Relaxed structures: TiZrSeTe3

In TiZrSeTe3, every Zr atom was replaced by V or Re. Each began in the structure of TiZrSeTe3, and the atoms and the lattice relaxed within its symmetry.

TiVSeTe3 (P3m1), spin-polarized, relaxed in rVV10 (our DFT code):
{"group": "P3m1", "cell": {"a": 3.657, "c": 13.567}, "sites": [["Se", "1b", "1/3", "2/3", 0.6284], ["Te", "1b", "1/3", "2/3", 0.8694], ["Te", "1c", "2/3", "1/3", 0.1209], ["Te", "1c", "2/3", "1/3", 0.3902], ["Ti", "1b", "1/3", "2/3", 0.2555], ["V", "1c", "2/3", "1/3", 0.7356]]}

TiVSeTe3 (P3m1), spin-polarized, relaxed in LDA (GPAW):
{"group": "P3m1", "cell": {"a": 3.469, "c": 13.17}, "sites": [["Se", "1b", "1/3", "2/3", 0.6282], ["Te", "1b", "1/3", "2/3", 0.8714], ["Te", "1c", "2/3", "1/3", 0.1154], ["Te", "1c", "2/3", "1/3", 0.3945], ["Ti", "1b", "1/3", "2/3", 0.2542], ["V", "1c", "2/3", "1/3", 0.7363]]}

TiReSeTe3 (P3m1), spin-polarized, unstable to distortion according to a learned potential, relaxed in rVV10 (our DFT code):
{"group": "P3m1", "cell": {"a": 3.672, "c": 13.458}, "sites": [["Re", "1c", "2/3", "1/3", 0.7402], ["Se", "1b", "1/3", "2/3", 0.6294], ["Te", "1b", "1/3", "2/3", 0.8697], ["Te", "1c", "2/3", "1/3", 0.1184], ["Te", "1c", "2/3", "1/3", 0.3885], ["Ti", "1b", "1/3", "2/3", 0.2537]]}

TiReSeTe3 (P3m1), spin-polarized, unstable to distortion according to a learned potential, relaxed in LDA (GPAW):
{"group": "P3m1", "cell": {"a": 3.522, "c": 12.951}, "sites": [["Re", "1c", "2/3", "1/3", 0.741], ["Se", "1b", "1/3", "2/3", 0.6277], ["Te", "1b", "1/3", "2/3", 0.8743], ["Te", "1c", "2/3", "1/3", 0.1137], ["Te", "1c", "2/3", "1/3", 0.3909], ["Ti", "1b", "1/3", "2/3", 0.2524]]}

TiReSeTe3 (P3m1), held on the lattice of TiZrSeTe3, relaxed in r2SCAN+rVV10 (our DFT code) (doubtful):
{"group": "P3m1", "cell": {"a": 3.791, "c": 13.624}, "sites": [["Re", "1c", "2/3", "1/3", 0.7403], ["Se", "1b", "1/3", "2/3", 0.6365], ["Te", "1b", "1/3", "2/3", 0.8609], ["Te", "1c", "2/3", "1/3", 0.1253], ["Te", "1c", "2/3", "1/3", 0.3828], ["Ti", "1b", "1/3", "2/3", 0.2543]]}

TiReSeTe3 (P3m1), held on the lattice of TiZrSeTe3, relaxed in rVV10 (our DFT code):
{"group": "P3m1", "cell": {"a": 3.837, "c": 13.522}, "sites": [["Re", "1c", "2/3", "1/3", 0.7404], ["Se", "1b", "1/3", "2/3", 0.6334], ["Te", "1b", "1/3", "2/3", 0.8651], ["Te", "1c", "2/3", "1/3", 0.1221], ["Te", "1c", "2/3", "1/3", 0.3851], ["Ti", "1b", "1/3", "2/3", 0.254]]}

TiReSeTe3 (P3m1), held on the lattice of TiZrSeTe3, relaxed in LDA (GPAW):
{"group": "P3m1", "cell": {"a": 3.699, "c": 12.927}, "sites": [["Re", "1c", "2/3", "1/3", 0.7415], ["Se", "1b", "1/3", "2/3", 0.6328], ["Te", "1b", "1/3", "2/3", 0.8693], ["Te", "1c", "2/3", "1/3", 0.1173], ["Te", "1c", "2/3", "1/3", 0.3866], ["Ti", "1b", "1/3", "2/3", 0.2524]]}
